Relaxed structures: Pt5Pd

In Pt5Pd, every Pt atom was replaced by Ni, Cu, Ir or Au. Each began in the structure of Pt5Pd, and the atoms and the lattice relaxed within its symmetry.

Pt5Pd (P4/mmm), relaxed in r2SCAN (our DFT code):
{"group": "P4/mmm", "cell": {"a": 2.783, "c": 11.776}, "sites": [["Pd", "1a", 0, 0, 0], ["Pt", "1d", 0.5, 0.5, 0.5], ["Pt", "2g", 0, 0, 0.3329], ["Pt", "2h", 0.5, 0.5, 0.1656]]}

Pt5Pd (P4/mmm), relaxed in PBEsol (our DFT code):
{"group": "P4/mmm", "cell": {"a": 2.769, "c": 11.686}, "sites": [["Pd", "1a", 0, 0, 0], ["Pt", "1d", 0.5, 0.5, 0.5], ["Pt", "2g", 0, 0, 0.3327], ["Pt", "2h", 0.5, 0.5, 0.1654]]}

Pt5Pd (P4/mmm), relaxed in LDA (VASP):
{"group": "P4/mmm", "cell": {"a": 2.757, "c": 11.615}, "sites": [["Pd", "1a", 0, 0, 0], ["Pt", "1d", 0.5, 0.5, 0.5], ["Pt", "2g", 0, 0, 0.3324], ["Pt", "2h", 0.5, 0.5, 0.1647]]}

Pt5Pd (P4/mmm), relaxed in r2SCAN+rVV10 (our DFT code):
{"group": "P4/mmm", "cell": {"a": 2.773, "c": 11.722}, "sites": [["Pd", "1a", 0, 0, 0], ["Pt", "1d", 0.5, 0.5, 0.5], ["Pt", "2g", 0, 0, 0.3328], ["Pt", "2h", 0.5, 0.5, 0.1655]]}

Pt5Pd (P4/mmm), relaxed in HSE06 (our DFT code):
{"group": "P4/mmm", "cell": {"a": 2.806, "c": 11.485}, "sites": [["Pd", "1a", 0, 0, 0], ["Pt", "1d", 0.5, 0.5, 0.5], ["Pt", "2g", 0, 0, 0.3345], ["Pt", "2h", 0.5, 0.5, 0.1668]]}

Pt5Pd (P4/mmm), relaxed in HISS (our DFT code):
{"group": "P4/mmm", "cell": {"a": 2.828, "c": 11.235}, "sites": [["Pd", "1a", 0, 0, 0], ["Pt", "1d", 0.5, 0.5, 0.5], ["Pt", "2g", 0, 0, 0.337], ["Pt", "2h", 0.5, 0.5, 0.1692]]}

Pt5Pd (P4/mmm), relaxed in BLYP (SIESTA):
{"group": "P4/mmm", "cell": {"a": 2.872, "c": 12.051}, "sites": [["Pd", "1a", 0, 0, 0], ["Pt", "1d", 0.5, 0.5, 0.5], ["Pt", "2g", 0, 0, 0.3329], ["Pt", "2h", 0.5, 0.5, 0.1655]]}

Ni5Pd (P4/mmm), spin-polarized, relaxed in r2SCAN (our DFT code):
{"group": "P4/mmm", "cell": {"a": 2.549, "c": 10.473}, "sites": [["Ni", "1d", 0.5, 0.5, 0.5], ["Ni", "2g", 0, 0, 0.3404], ["Ni", "2h", 0.5, 0.5, 0.1832], ["Pd", "1a", 0, 0, 0]]}

Ni5Pd (P4/mmm), spin-polarized, relaxed in PBEsol (our DFT code):
{"group": "P4/mmm", "cell": {"a": 2.538, "c": 10.402}, "sites": [["Ni", "1d", 0.5, 0.5, 0.5], ["Ni", "2g", 0, 0, 0.3406], ["Ni", "2h", 0.5, 0.5, 0.1826], ["Pd", "1a", 0, 0, 0]]}

Ni5Pd (P4/mmm), spin-polarized, relaxed in LDA (VASP):
{"group": "P4/mmm", "cell": {"a": 2.515, "c": 10.267}, "sites": [["Ni", "1d", 0.5, 0.5, 0.5], ["Ni", "2g", 0, 0, 0.3411], ["Ni", "2h", 0.5, 0.5, 0.1832], ["Pd", "1a", 0, 0, 0]]}

Ni5Pd (P4/mmm), spin-polarized, relaxed in r2SCAN+rVV10 (our DFT code):
{"group": "P4/mmm", "cell": {"a": 2.54, "c": 10.431}, "sites": [["Ni", "1d", 0.5, 0.5, 0.5], ["Ni", "2g", 0, 0, 0.3404], ["Ni", "2h", 0.5, 0.5, 0.1831], ["Pd", "1a", 0, 0, 0]]}

Ni5Pd (P4/mmm), spin-polarized, relaxed in HSE06 (our DFT code):
{"group": "P4/mmm", "cell": {"a": 2.605, "c": 10.497}, "sites": [["Ni", "1d", 0.5, 0.5, 0.5], ["Ni", "2g", 0, 0, 0.3411], ["Ni", "2h", 0.5, 0.5, 0.1816], ["Pd", "1a", 0, 0, 0]]}

Ni5Pd (P4/mmm), spin-polarized, relaxed in BLYP (SIESTA):
{"group": "P4/mmm", "cell": {"a": 2.627, "c": 10.687}, "sites": [["Ni", "1d", 0.5, 0.5, 0.5], ["Ni", "2g", 0, 0, 0.341], ["Ni", "2h", 0.5, 0.5, 0.1858], ["Pd", "1a", 0, 0, 0]]}

Cu5Pd (P4/mmm), relaxed in r2SCAN (our DFT code):
{"group": "P4/mmm", "cell": {"a": 2.688, "c": 10.022}, "sites": [["Cu", "1d", 0.5, 0.5, 0.5], ["Cu", "2g", 0, 0, 0.3395], ["Cu", "2h", 0.5, 0.5, 0.1799], ["Pd", "1a", 0, 0, 0]]}

Cu5Pd (P4/mmm), relaxed in PBEsol (our DFT code):
{"group": "P4/mmm", "cell": {"a": 2.666, "c": 10.054}, "sites": [["Cu", "1d", 0.5, 0.5, 0.5], ["Cu", "2g", 0, 0, 0.3391], ["Cu", "2h", 0.5, 0.5, 0.1789], ["Pd", "1a", 0, 0, 0]]}

Cu5Pd (P4/mmm), relaxed in LDA (VASP):
{"group": "P4/mmm", "cell": {"a": 2.65, "c": 9.873}, "sites": [["Cu", "1d", 0.5, 0.5, 0.5], ["Cu", "2g", 0, 0, 0.3394], ["Cu", "2h", 0.5, 0.5, 0.1797], ["Pd", "1a", 0, 0, 0]]}

Cu5Pd (P4/mmm), relaxed in r2SCAN+rVV10 (our DFT code):
{"group": "P4/mmm", "cell": {"a": 2.679, "c": 9.958}, "sites": [["Cu", "1d", 0.5, 0.5, 0.5], ["Cu", "2g", 0, 0, 0.3395], ["Cu", "2h", 0.5, 0.5, 0.1801], ["Pd", "1a", 0, 0, 0]]}

Ir5Pd (P4/mmm), relaxed in LDA (VASP):
{"group": "P4/mmm", "cell": {"a": 2.706, "c": 11.489}, "sites": [["Ir", "1d", 0.5, 0.5, 0.5], ["Ir", "2g", 0, 0, 0.3324], ["Ir", "2h", 0.5, 0.5, 0.1708], ["Pd", "1a", 0, 0, 0]]}

Ir5Pd (P4/mmm), relaxed in r2SCAN+rVV10 (our DFT code):
{"group": "P4/mmm", "cell": {"a": 2.715, "c": 11.546}, "sites": [["Ir", "1d", 0.5, 0.5, 0.5], ["Ir", "2g", 0, 0, 0.3327], ["Ir", "2h", 0.5, 0.5, 0.1721], ["Pd", "1a", 0, 0, 0]]}

Ir5Pd (P4/mmm), relaxed in HSE06 (our DFT code):
{"group": "P4/mmm", "cell": {"a": 2.712, "c": 11.511}, "sites": [["Ir", "1d", 0.5, 0.5, 0.5], ["Ir", "2g", 0, 0, 0.3325], ["Ir", "2h", 0.5, 0.5, 0.1726], ["Pd", "1a", 0, 0, 0]]}

Ir5Pd (P4/mmm), relaxed in HISS (our DFT code):
{"group": "P4/mmm", "cell": {"a": 2.704, "c": 11.456}, "sites": [["Ir", "1d", 0.5, 0.5, 0.5], ["Ir", "2g", 0, 0, 0.3322], ["Ir", "2h", 0.5, 0.5, 0.1726], ["Pd", "1a", 0, 0, 0]]}

Ir5Pd (P4/mmm), relaxed in BLYP (SIESTA):
{"group": "P4/mmm", "cell": {"a": 2.792, "c": 11.869}, "sites": [["Ir", "1d", 0.5, 0.5, 0.5], ["Ir", "2g", 0, 0, 0.3328], ["Ir", "2h", 0.5, 0.5, 0.173], ["Pd", "1a", 0, 0, 0]]}

Au5Pd (P4/mmm), relaxed in r2SCAN (our DFT code):
{"group": "P4/mmm", "cell": {"a": 2.925, "c": 11.984}, "sites": [["Au", "1d", 0.5, 0.5, 0.5], ["Au", "2g", 0, 0, 0.3285], ["Au", "2h", 0.5, 0.5, 0.1583], ["Pd", "1a", 0, 0, 0]]}

Au5Pd (P4/mmm), relaxed in PBEsol (our DFT code):
{"group": "P4/mmm", "cell": {"a": 2.877, "c": 12.011}, "sites": [["Au", "1d", 0.5, 0.5, 0.5], ["Au", "2g", 0, 0, 0.3291], ["Au", "2h", 0.5, 0.5, 0.159], ["Pd", "1a", 0, 0, 0]]}

Au5Pd (P4/mmm), relaxed in LDA (VASP):
{"group": "P4/mmm", "cell": {"a": 2.857, "c": 11.918}, "sites": [["Au", "1d", 0.5, 0.5, 0.5], ["Au", "2g", 0, 0, 0.329], ["Au", "2h", 0.5, 0.5, 0.1588], ["Pd", "1a", 0, 0, 0]]}

Au5Pd (P4/mmm), relaxed in r2SCAN+rVV10 (our DFT code):
{"group": "P4/mmm", "cell": {"a": 2.897, "c": 12.0}, "sites": [["Au", "1d", 0.5, 0.5, 0.5], ["Au", "2g", 0, 0, 0.3288], ["Au", "2h", 0.5, 0.5, 0.1586], ["Pd", "1a", 0, 0, 0]]}

Au5Pd (P4/mmm), relaxed in HSE06 (our DFT code):
{"group": "P4/mmm", "cell": {"a": 2.942, "c": 11.865}, "sites": [["Au", "1d", 0.5, 0.5, 0.5], ["Au", "2g", 0, 0, 0.3285], ["Au", "2h", 0.5, 0.5, 0.1585], ["Pd", "1a", 0, 0, 0]]}

Au5Pd (P4/mmm), relaxed in HISS (our DFT code):
{"group": "P4/mmm", "cell": {"a": 2.939, "c": 11.856}, "sites": [["Au", "1d", 0.5, 0.5, 0.5], ["Au", "2g", 0, 0, 0.3285], ["Au", "2h", 0.5, 0.5, 0.1587], ["Pd", "1a", 0, 0, 0]]}

Au5Pd (P4/mmm), relaxed in BLYP (SIESTA):
{"group": "P4/mmm", "cell": {"a": 3.08, "c": 12.009}, "sites": [["Au", "1d", 0.5, 0.5, 0.5], ["Au", "2g", 0, 0, 0.3275], ["Au", "2h", 0.5, 0.5, 0.1565], ["Pd", "1a", 0, 0, 0]]}

Ir5Pd (P4/mmm), held on the lattice of Pt5Pd, relaxed in r2SCAN (our DFT code):
{"group": "P4/mmm", "cell": {"a": 2.783, "c": 11.775}, "sites": [["Ir", "1d", 0.5, 0.5, 0.5], ["Ir", "2g", 0, 0, 0.3332], ["Ir", "2h", 0.5, 0.5, 0.1752], ["Pd", "1a", 0, 0, 0]]}

Ir5Pd (P4/mmm), held on the lattice of Pt5Pd, relaxed in PBEsol (our DFT code):
{"group": "P4/mmm", "cell": {"a": 2.769, "c": 11.688}, "sites": [["Ir", "1d", 0.5, 0.5, 0.5], ["Ir", "2g", 0, 0, 0.333], ["Ir", "2h", 0.5, 0.5, 0.1739], ["Pd", "1a", 0, 0, 0]]}

Ir5Pd (P4/mmm), held on the lattice of Pt5Pd, relaxed in LDA (VASP):
{"group": "P4/mmm", "cell": {"a": 2.757, "c": 11.62}, "sites": [["Ir", "1d", 0.5, 0.5, 0.5], ["Ir", "2g", 0, 0, 0.3326], ["Ir", "2h", 0.5, 0.5, 0.1724], ["Pd", "1a", 0, 0, 0]]}

Ir5Pd (P4/mmm), held on the lattice of Pt5Pd, relaxed in r2SCAN+rVV10 (our DFT code):
{"group": "P4/mmm", "cell": {"a": 2.773, "c": 11.722}, "sites": [["Ir", "1d", 0.5, 0.5, 0.5], ["Ir", "2g", 0, 0, 0.3331], ["Ir", "2h", 0.5, 0.5, 0.1745], ["Pd", "1a", 0, 0, 0]]}

Ir5Pd (P4/mmm), held on the lattice of Pt5Pd, relaxed in HSE06 (our DFT code):
{"group": "P4/mmm", "cell": {"a": 2.806, "c": 11.484}, "sites": [["Ir", "1d", 0.5, 0.5, 0.5], ["Ir", "2g", 0, 0, 0.3319], ["Ir", "2h", 0.5, 0.5, 0.174], ["Pd", "1a", 0, 0, 0]]}

Ir5Pd (P4/mmm), held on the lattice of Pt5Pd, relaxed in HISS (our DFT code):
{"group": "P4/mmm", "cell": {"a": 2.828, "c": 11.235}, "sites": [["Ir", "1d", 0.5, 0.5, 0.5], ["Ir", "2g", 0, 0, 0.3312], ["Ir", "2h", 0.5, 0.5, 0.1729], ["Pd", "1a", 0, 0, 0]]}

Ir5Pd (P4/mmm), held on the lattice of Pt5Pd, relaxed in BLYP (SIESTA):
{"group": "P4/mmm", "cell": {"a": 2.872, "c": 12.051}, "sites": [["Ir", "1d", 0.5, 0.5, 0.5], ["Ir", "2g", 0, 0, 0.3337], ["Ir", "2h", 0.5, 0.5, 0.1768], ["Pd", "1a", 0, 0, 0]]}
